Relaxed structures: MgGaAlSeS2Te

Biaxial strain was applied to MgGaAlSeS2Te in the (001) plane. Positive strain is tensile. Indices refer to the conventional cell of the ordered crystal (P1). The atoms and the rest of the lattice relaxed, so that the only stress is the imposed one.

MgGaAlSeS2Te (P1), relaxed in r2SCAN (our DFT code):
7
Lattice="-5.6742 0.0016 0.005 0.2286 -5.9259 0.0006 2.6669 2.8041 5.3217" pbc="T T T"
Ga -2.834 -2.88 0.034
Se -4.283 -1.532 1.431
Te -1.284 -4.274 1.581
Al -2.994 -0.085 2.827
S -1.513 -1.357 3.983
S 1.222 1.19 4
Mg -2.785 -3.11 5.207

MgGaAlSeS2Te (P1), relaxed in LDA (VASP):
7
Lattice="-5.5606 -0.0033 -0.004 0.2189 -5.8368 -0.0027 2.6242 2.7676 5.2164" pbc="T T T"
Ga -2.785 -2.838 0.036
Se -4.256 -1.557 1.436
Te -1.211 -4.169 1.578
Al -2.93 -0.086 2.755
S -1.429 -1.368 3.857
S 1.165 1.214 3.889
Mg -2.716 -3.064 5.082

MgGaAlSeS2Te (P1), relaxed in r2SCAN+SOC (our DFT code):
7
Lattice="-5.6747 0.0025 0.0053 0.2296 -5.9253 0.0014 2.6664 2.8026 5.3227" pbc="T T T"
Ga -2.834 -2.879 0.035
Se -4.283 -1.532 1.432
Te -1.284 -4.274 1.582
Al -2.996 -0.085 2.829
S -1.513 -1.357 3.984
S 1.221 1.19 4.001
Mg -2.783 -3.11 5.209

MgGaAlSeS2Te (P1), relaxed in HSE12 (our DFT code):
7
Lattice="-5.6735 0.0088 0.0092 0.2361 -5.9221 0.0042 2.6589 2.7953 5.3118" pbc="T T T"
Ga -2.828 -2.875 0.036
Se -4.275 -1.525 1.427
Te -1.285 -4.272 1.582
Al -2.994 -0.082 2.827
S -1.523 -1.354 3.983
S 1.223 1.178 3.995
Mg -2.786 -3.105 5.209

MgGaAlSeS2Te (P1), -1.6% biaxial strain in the (001) plane, relaxed in r2SCAN (our DFT code):
7
Lattice="-5.5836 0.002 0.0063 0.2254 -5.8306 0.0017 2.6227 2.7578 5.4263" pbc="T T T"
Ga -2.787 -2.835 0.035
Se -4.228 -1.516 1.461
Te -1.248 -4.195 1.612
Al -2.949 -0.085 2.881
S -1.479 -1.352 4.059
S 1.19 1.186 4.075
Mg -2.743 -3.059 5.323

MgGaAlSeS2Te (P1), -1.6% biaxial strain in the (001) plane, relaxed in PBEsol (our DFT code):
7
Lattice="-5.5339 0 0.0021 0.2213 -5.806 0.0011 2.6045 2.7478 5.3646" pbc="T T T"
Ga -2.765 -2.825 0.04
Se -4.231 -1.545 1.473
Te -1.203 -4.147 1.623
Al -2.919 -0.084 2.838
S -1.43 -1.368 3.979
S 1.153 1.205 4.003
Mg -2.712 -3.046 5.25

MgGaAlSeS2Te (P1), -1.6% biaxial strain in the (001) plane, relaxed in r2SCAN+SOC (our DFT code):
7
Lattice="-5.5838 0.0024 0.0063 0.2259 -5.8305 0.0021 2.6227 2.7572 5.4272" pbc="T T T"
Ga -2.787 -2.835 0.036
Se -4.228 -1.516 1.462
Te -1.247 -4.196 1.612
Al -2.95 -0.085 2.883
S -1.48 -1.352 4.06
S 1.19 1.186 4.076
Mg -2.742 -3.059 5.324

MgGaAlSeS2Te (P1), -1.6% biaxial strain in the (001) plane, relaxed in HSE12 (our DFT code):
7
Lattice="-5.583 0.0089 0.0101 0.2325 -5.8276 0.0048 2.6153 2.75 5.4137" pbc="T T T"
Ga -2.782 -2.83 0.037
Se -4.221 -1.509 1.456
Te -1.248 -4.194 1.612
Al -2.949 -0.082 2.879
S -1.489 -1.349 4.057
S 1.191 1.174 4.068
Mg -2.745 -3.055 5.32

MgGaAlSeS2Te (P1), -1.6% biaxial strain in the (001) plane, relaxed in HSE06 (our DFT code):
7
Lattice="-5.5929 0.0088 0.0109 0.2329 -5.8345 0.0045 2.6193 2.7535 5.4234" pbc="T T T"
Ga -2.786 -2.834 0.038
Se -4.23 -1.511 1.46
Te -1.248 -4.198 1.617
Al -2.954 -0.081 2.884
S -1.492 -1.352 4.063
S 1.192 1.178 4.073
Mg -2.751 -3.058 5.331

MgGaAlSeS2Te (P1), -1.6% biaxial strain in the (001) plane, relaxed in LDA (CP2K):
7
Lattice="-5.4754 0.0014 0.002 0.2204 -5.7429 -0.0043 2.5763 2.7224 5.3383" pbc="T T T"
Ga -2.736 -2.794 0.026
Se -4.197 -1.551 1.482
Te -1.185 -4.081 1.628
Al -2.888 -0.084 2.817
S -1.393 -1.359 3.93
S 1.132 1.204 3.961
Mg -2.687 -2.996 5.247

MgGaAlSeS2Te (P1), -0.8% biaxial strain in the (001) plane, relaxed in r2SCAN (our DFT code):
7
Lattice="-5.629 0.002 0.0055 0.2272 -5.878 0.0007 2.6448 2.7811 5.3742" pbc="T T T"
Ga -2.811 -2.858 0.035
Se -4.255 -1.524 1.446
Te -1.266 -4.234 1.596
Al -2.971 -0.085 2.854
S -1.496 -1.354 4.021
S 1.206 1.188 4.037
Mg -2.764 -3.084 5.265

MgGaAlSeS2Te (P1), -0.8% biaxial strain in the (001) plane, relaxed in PBEsol (our DFT code):
7
Lattice="-5.579 0 0.001 0.2231 -5.8532 0.0005 2.6265 2.7708 5.31" pbc="T T T"
Ga -2.789 -2.847 0.04
Se -4.259 -1.553 1.458
Te -1.22 -4.185 1.607
Al -2.941 -0.084 2.809
S -1.446 -1.37 3.938
S 1.169 1.208 3.963
Mg -2.732 -3.072 5.189

MgGaAlSeS2Te (P1), -0.8% biaxial strain in the (001) plane, relaxed in r2SCAN+SOC (our DFT code):
7
Lattice="-5.6293 0.0024 0.0058 0.2277 -5.8779 0.0018 2.6445 2.7799 5.3755" pbc="T T T"
Ga -2.81 -2.857 0.035
Se -4.256 -1.524 1.447
Te -1.266 -4.235 1.597
Al -2.973 -0.085 2.856
S -1.497 -1.354 4.022
S 1.206 1.188 4.039
Mg -2.762 -3.085 5.267

MgGaAlSeS2Te (P1), -0.8% biaxial strain in the (001) plane, relaxed in HSE12 (our DFT code):
7
Lattice="-5.6284 0.0089 0.0097 0.2344 -5.875 0.0045 2.6371 2.7727 5.3632" pbc="T T T"
Ga -2.805 -2.852 0.037
Se -4.248 -1.517 1.442
Te -1.267 -4.233 1.597
Al -2.972 -0.082 2.853
S -1.506 -1.351 4.02
S 1.207 1.176 4.032
Mg -2.765 -3.08 5.265

MgGaAlSeS2Te (P1), -0.8% biaxial strain in the (001) plane, relaxed in HSE06 (our DFT code):
7
Lattice="-5.6384 0.0089 0.0104 0.2348 -5.8819 0.0042 2.6411 2.7762 5.3729" pbc="T T T"
Ga -2.81 -2.856 0.037
Se -4.257 -1.519 1.446
Te -1.266 -4.237 1.602
Al -2.977 -0.081 2.858
S -1.509 -1.355 4.027
S 1.208 1.18 4.037
Mg -2.772 -3.084 5.276

MgGaAlSeS2Te (P1), -0.8% biaxial strain in the (001) plane, relaxed in LDA (CP2K):
7
Lattice="-5.52 0.0014 0.0008 0.2222 -5.7896 -0.0061 2.5983 2.746 5.2866" pbc="T T T"
Ga -2.759 -2.815 0.024
Se -4.224 -1.559 1.468
Te -1.201 -4.117 1.612
Al -2.91 -0.083 2.788
S -1.41 -1.36 3.89
S 1.148 1.207 3.921
Mg -2.709 -3.022 5.191

MgGaAlSeS2Te (P1), +0.8% biaxial strain in the (001) plane, relaxed in r2SCAN (our DFT code):
7
Lattice="-5.7198 0.002 0.0045 0.2309 -5.9728 0.0005 2.6886 2.8263 5.2677" pbc="T T T"
Ga -2.857 -2.902 0.034
Se -4.31 -1.54 1.416
Te -1.303 -4.312 1.566
Al -3.017 -0.085 2.8
S -1.53 -1.36 3.943
S 1.237 1.192 3.961
Mg -2.805 -3.135 5.148

MgGaAlSeS2Te (P1), +0.8% biaxial strain in the (001) plane, relaxed in PBEsol (our DFT code):
7
Lattice="-5.669 0 -0.0012 0.2267 -5.9476 -0.0003 2.6709 2.8162 5.1964" pbc="T T T"
Ga -2.835 -2.891 0.039
Se -4.314 -1.57 1.427
Te -1.256 -4.263 1.575
Al -2.987 -0.084 2.75
S -1.478 -1.375 3.853
S 1.2 1.213 3.879
Mg -2.771 -3.123 5.061

MgGaAlSeS2Te (P1), +0.8% biaxial strain in the (001) plane, relaxed in r2SCAN+SOC (our DFT code):
7
Lattice="-5.7201 0.0025 0.0047 0.2313 -5.9727 0.0012 2.6884 2.8253 5.2687" pbc="T T T"
Ga -2.857 -2.901 0.034
Se -4.311 -1.54 1.417
Te -1.302 -4.313 1.566
Al -3.018 -0.085 2.801
S -1.53 -1.36 3.944
S 1.237 1.192 3.962
Mg -2.803 -3.136 5.15

MgGaAlSeS2Te (P1), +0.8% biaxial strain in the (001) plane, relaxed in HSE12 (our DFT code):
7
Lattice="-5.7192 0.0091 0.0087 0.2382 -5.9697 0.0041 2.681 2.818 5.2589" pbc="T T T"
Ga -2.852 -2.897 0.036
Se -4.301 -1.532 1.411
Te -1.304 -4.312 1.567
Al -3.017 -0.082 2.8
S -1.539 -1.356 3.945
S 1.238 1.18 3.957
Mg -2.806 -3.131 5.151

MgGaAlSeS2Te (P1), +0.8% biaxial strain in the (001) plane, relaxed in HSE06 (our DFT code):
7
Lattice="-5.7293 0.009 0.0094 0.2386 -5.9768 0.0038 2.6852 2.8216 5.2688" pbc="T T T"
Ga -2.856 -2.901 0.036
Se -4.311 -1.534 1.415
Te -1.304 -4.316 1.572
Al -3.023 -0.081 2.806
S -1.543 -1.36 3.951
S 1.24 1.184 3.963
Mg -2.813 -3.134 5.162

MgGaAlSeS2Te (P1), +0.8% biaxial strain in the (001) plane, relaxed in LDA (CP2K):
7
Lattice="-5.609 0.0014 -0.0019 0.2258 -5.883 -0.0085 2.6427 2.7922 5.1771" pbc="T T T"
Ga -2.805 -2.859 0.024
Se -4.277 -1.575 1.439
Te -1.232 -4.192 1.579
Al -2.953 -0.08 2.729
S -1.442 -1.362 3.808
S 1.177 1.212 3.837
Mg -2.75 -3.076 5.065

MgGaAlSeS2Te (P1), +1.6% biaxial strain in the (001) plane, relaxed in r2SCAN (our DFT code):
7
Lattice="-5.7652 0.0021 0.0039 0.2327 -6.0202 0.0007 2.7107 2.8485 5.2127" pbc="T T T"
Ga -2.881 -2.924 0.033
Se -4.337 -1.549 1.401
Te -1.322 -4.352 1.551
Al -3.041 -0.085 2.772
S -1.546 -1.363 3.903
S 1.253 1.195 3.921
Mg -2.824 -3.161 5.088

MgGaAlSeS2Te (P1), +1.6% biaxial strain in the (001) plane, relaxed in PBEsol (our DFT code):
7
Lattice="-5.7139 0 -0.0025 0.2285 -5.9948 -0.0004 2.6933 2.8386 5.1374" pbc="T T T"
Ga -2.859 -2.913 0.039
Se -4.342 -1.579 1.411
Te -1.274 -4.302 1.558
Al -3.009 -0.084 2.72
S -1.494 -1.378 3.808
S 1.216 1.216 3.836
Mg -2.789 -3.149 4.995

MgGaAlSeS2Te (P1), +1.6% biaxial strain in the (001) plane, relaxed in LDA (VASP):
7
Lattice="-5.6503 -0.0036 -0.0067 0.2222 -5.9309 -0.0033 2.6689 2.8129 5.0966" pbc="T T T"
Ga -2.831 -2.882 0.035
Se -4.312 -1.575 1.404
Te -1.247 -4.247 1.545
Al -2.975 -0.086 2.693
S -1.46 -1.374 3.766
S 1.196 1.22 3.8
Mg -2.754 -3.116 4.948

MgGaAlSeS2Te (P1), +1.6% biaxial strain in the (001) plane, relaxed in r2SCAN+SOC (our DFT code):
7
Lattice="-5.7655 0.0025 0.0039 0.2332 -6.0201 0.0012 2.7106 2.8478 5.2136" pbc="T T T"
Ga -2.881 -2.924 0.034
Se -4.338 -1.548 1.401
Te -1.321 -4.353 1.551
Al -3.041 -0.085 2.773
S -1.547 -1.363 3.904
S 1.253 1.195 3.922
Mg -2.823 -3.161 5.089

MgGaAlSeS2Te (P1), +1.6% biaxial strain in the (001) plane, relaxed in HSE12 (our DFT code):
7
Lattice="-5.7646 0.0091 0.008 0.2401 -6.0171 0.0041 2.7032 2.8405 5.2051" pbc="T T T"
Ga -2.875 -2.919 0.035
Se -4.328 -1.54 1.395
Te -1.324 -4.351 1.551
Al -3.04 -0.082 2.773
S -1.556 -1.359 3.906
S 1.254 1.182 3.919
Mg -2.826 -3.156 5.093

MgGaAlSeS2Te (P1), +1.6% biaxial strain in the (001) plane, relaxed in HSE06 (our DFT code):
7
Lattice="-5.7748 0.0091 0.0086 0.2405 -6.0242 0.0038 2.7074 2.8441 5.2151" pbc="T T T"
Ga -2.88 -2.923 0.036
Se -4.337 -1.542 1.399
Te -1.324 -4.356 1.556
Al -3.046 -0.081 2.778
S -1.56 -1.363 3.912
S 1.256 1.186 3.924
Mg -2.833 -3.16 5.104

MgGaAlSeS2Te (P1), +1.6% biaxial strain in the (001) plane, other dimensions held, relaxed in r2SCAN (our DFT code):
7
Lattice="-5.7652 0.0021 0.0053 0.2327 -6.0202 0.0008 2.7092 2.8483 5.3216" pbc="T T T"
Ga -2.879 -2.926 0.031
Se -4.322 -1.536 1.414
Te -1.33 -4.357 1.571
Al -3.041 -0.086 2.831
S -1.559 -1.357 3.999
S 1.26 1.183 4.013
Mg -2.831 -3.161 5.205

MgGaAlSeS2Te (P1), +1.6% biaxial strain in the (001) plane, other dimensions held, relaxed in PBEsol (our DFT code):
7
Lattice="-5.7139 0 0 0.2285 -5.9948 0 2.691 2.8382 5.2539" pbc="T T T"
Ga -2.857 -2.916 0.036
Se -4.324 -1.564 1.424
Te -1.284 -4.308 1.582
Al -3.009 -0.085 2.784
S -1.509 -1.372 3.914
S 1.223 1.202 3.935
Mg -2.799 -3.148 5.122

MgGaAlSeS2Te (P1), +1.6% biaxial strain in the (001) plane, other dimensions held, relaxed in r2SCAN+SOC (our DFT code):
7
Lattice="-5.7655 0.0025 0.0053 0.2332 -6.0201 0.0014 2.7091 2.8476 5.3228" pbc="T T T"
Ga -2.879 -2.926 0.032
Se -4.322 -1.536 1.415
Te -1.33 -4.358 1.572
Al -3.041 -0.086 2.832
S -1.559 -1.357 4
S 1.26 1.183 4.014
Mg -2.83 -3.161 5.207

MgGaAlSeS2Te (P1), +1.6% biaxial strain in the (001) plane, other dimensions held, relaxed in HSE12 (our DFT code):
7
Lattice="-5.7646 0.0091 0.0093 0.2401 -6.0171 0.0042 2.7017 2.8403 5.3112" pbc="T T T"
Ga -2.874 -2.921 0.033
Se -4.312 -1.527 1.408
Te -1.333 -4.357 1.571
Al -3.04 -0.082 2.83
S -1.569 -1.353 4.001
S 1.261 1.171 4.009
Mg -2.833 -3.156 5.206

MgGaAlSeS2Te (P1), +1.6% biaxial strain in the (001) plane, other dimensions held, relaxed in HSE06 (our DFT code):
7
Lattice="-5.7748 0.0091 0.01 0.2405 -6.0242 0.0039 2.7059 2.8439 5.3214" pbc="T T T"
Ga -2.879 -2.925 0.033
Se -4.322 -1.529 1.412
Te -1.333 -4.362 1.576
Al -3.046 -0.082 2.836
S -1.573 -1.356 4.007
S 1.263 1.174 4.014
Mg -2.839 -3.16 5.218

MgGaAlSeS2Te (P1), +1.6% biaxial strain in the (001) plane, other dimensions held, relaxed in LDA (CP2K):
7
Lattice="-5.6535 0.0014 -0.0009 0.2276 -5.9297 -0.0076 2.6627 2.8135 5.2331" pbc="T T T"
Ga -2.826 -2.884 0.023
Se -4.289 -1.571 1.437
Te -1.258 -4.235 1.589
Al -2.975 -0.081 2.762
S -1.471 -1.359 3.866
S 1.196 1.201 3.89
Mg -2.777 -3.101 5.122
